Monoclinic Cd2BeSTe2 from first principles

This crystal was built from Cd2ZnSTe2 (Cm; itself made from CdTe by substitution) by replacing Zn by Be.

Structure relaxed by PBE in the program Quantum ESPRESSO. Also run on that structure: r2SCAN (GPAW) and LDA (GPAW). Relaxed separately: the machine-learned potential PET-OMat-S+D3(BJ).

Computing times, on virtual CPUs of a shared server
Method | k-points | One run
PBE (Quantum ESPRESSO) | 6×6×5 | not given
LDA (GPAW) | 6×6×5 | 3.2 min on 2 CPUs
r2SCAN (GPAW) | 6×6×5 | 7.7 min on 2 CPUs
PET-OMat-S+D3(BJ) | n/a | under 1 s on 1 CPU
One run is the wall time to compute the 6-atom cell from scratch, at fixed geometry with those k-points, plus any analysis of its bands, orbitals and charges, which differs between methods.

Spin-orbit coupling is left out of the properties listed below, though the crystal holds Te. The formation energy's elemental references include the S8 molecule.

The crystal is monoclinic (Cm). Its primitive cell in extended XYZ format, in Å:
6
Lattice="7.1184 -2.1353 -0.1106 7.1184 2.1353 -0.1106 -2.6734 0 5.5274" pbc="T T T"
S 4.981 0 3.793
Be 3.985 0 1.981
Cd 11.538 0 5.074
Cd 7.567 0 3.583
Te 11.561 0 0.584
Te 1.508 0 2.174

Be has 1 S at 2.07 and 3 Te at 2.48 to 2.53 Å.

Property | Method and value
Band gap (eV) | PBE gives 0.94, r2SCAN gives 1.39, LDA gives 0.74
Formation energy (eV/atom) | PBE gives −0.494, PET-OMat-S+D3(BJ) gives −0.470
Volume per atom (Å³) | PBE gives 27.80, PET-OMat-S+D3(BJ) gives 26.55
Bulk modulus (GPa) | PET-OMat-S+D3(BJ) gives 52
Harmonic-mean electron mass (m_e) | PBE gives 0.121, r2SCAN gives 0.150, LDA gives 0.103
Harmonic-mean hole mass (m_e) | PBE gives 0.25, r2SCAN gives 0.30, LDA gives 0.22

In PBE the gap is direct; the valence edge is mainly Te p.

At 0 K, PET-OMat-S+D3(BJ) finds no imaginary vibration in a supercell of 48 atoms.